Relaxed structures: Bi2InSbTe3Se3

One point defect at a time was put into a sheet of Bi2InSbTe3Se3: Se-on-Te antisite (next to 1 Bi and 2 In); In-on-Te antisite (next to 2 Bi, 2 In and 2 Sb); Sb-on-Bi antisite (next to 4 Se and 2 Te). The perfect cell has 20 atoms. Its lattice was held, and the atoms relaxed.

A sheet of Bi2InSbTe3Se3, relaxed in PBE (GPAW):
20
Lattice="4.2186 7.4254 0 -8.4373 0 0 0 0 20.3058" pbc="T T F"
Te -2.109 6.034 6.499
Te 2.109 6.034 6.499
Se -4.219 2.213 6.597
Se 0 2.213 6.597
In -4.219 4.571 7.845
In 0 4.571 7.845
Bi -6.328 1.106 8.256
Bi -2.109 1.106 8.256
Te -2.109 3.926 9.978
Te 2.109 3.926 9.978
Se -4.219 0.204 10.265
Se 0 0.204 10.265
Sb -4.219 2.504 11.999
Sb 0 2.504 11.999
Bi -2.109 6.339 12.159
Bi 2.109 6.339 12.159
Se -6.328 1.493 13.526
Se -2.109 1.493 13.526
Te -4.219 5.024 13.873
Te 0 5.024 13.873

A neutral Se-on-Te antisite (next to 1 Bi and 2 In) in a sheet of Bi2InSbTe3Se3, 20-atom cell, relaxed in PBE (GPAW):
20
Lattice="4.2186 7.4254 0 -8.4373 0 0 0 0 20.3058" pbc="T T F"
Te -2.109 6.039 6.488
Se -4.237 2.255 6.592
Se 0.018 2.255 6.592
Se 2.109 6.03 6.752
In -4.262 4.618 7.842
In 0.043 4.618 7.842
Bi -6.328 1.128 8.227
Bi -2.109 1.091 8.251
Te -2.109 3.902 9.951
Te 2.109 3.904 9.988
Se -4.208 0.193 10.241
Se -0.011 0.193 10.241
Sb -4.212 2.491 11.99
Sb -0.007 2.491 11.99
Bi -2.109 6.32 12.137
Bi 2.109 6.334 12.136
Se -6.328 1.466 13.507
Se -2.109 1.478 13.522
Te -4.214 5.012 13.853
Te -0.005 5.012 13.853

A neutral In-on-Te antisite (next to 2 Bi, 2 In and 2 Sb) in a sheet of Bi2InSbTe3Se3, 20-atom cell, relaxed in PBE (GPAW):
20
Lattice="4.2186 7.4254 0 -8.4373 0 0 0 0 20.3058" pbc="T T F"
Te 1.986 6.147 6.239
Se -4.287 2.066 6.464
Te -1.997 6 6.527
Se -0.033 2.27 6.679
In -4.319 4.575 7.413
Bi -2.152 1.082 8.141
In 0.132 4.643 8.123
Bi -6.377 0.995 8.219
In -5.64 4.636 9.906
Te -2.074 3.827 10.118
Se 4.08 7.331 10.194
Se -4.273 0.184 10.343
Sb -0.198 2.613 12.022
Bi -2.168 6.416 12.136
Sb -4.37 2.546 12.218
Bi 1.993 6.243 12.4
Se -2.161 1.642 13.56
Se -6.223 1.338 13.734
Te -0.168 4.838 13.914
Te -4.247 5.003 14.005

A neutral Sb-on-Bi antisite (next to 4 Se and 2 Te) in a sheet of Bi2InSbTe3Se3, 20-atom cell, relaxed in PBE (GPAW):
20
Lattice="4.2186 7.4254 0 -8.4373 0 0 0 0 20.3058" pbc="T T F"
Te 2.109 6.041 6.503
Se -4.293 2.202 6.635
Se 0.074 2.202 6.635
Te -2.109 6.095 6.558
In -4.233 4.582 7.871
In 0.015 4.582 7.871
Sb -6.328 1.145 8.234
Bi -2.109 1.088 8.293
Te -2.109 3.914 9.977
Te 2.109 3.903 9.98
Se -4.219 0.199 10.233
Se 0 0.199 10.233
Sb -4.213 2.497 12.001
Sb -0.006 2.497 12.001
Bi -2.109 6.329 12.149
Bi 2.109 6.349 12.094
Se -6.328 1.482 13.519
Se -2.109 1.483 13.522
Te -4.224 5.019 13.844
Te 0.005 5.019 13.844
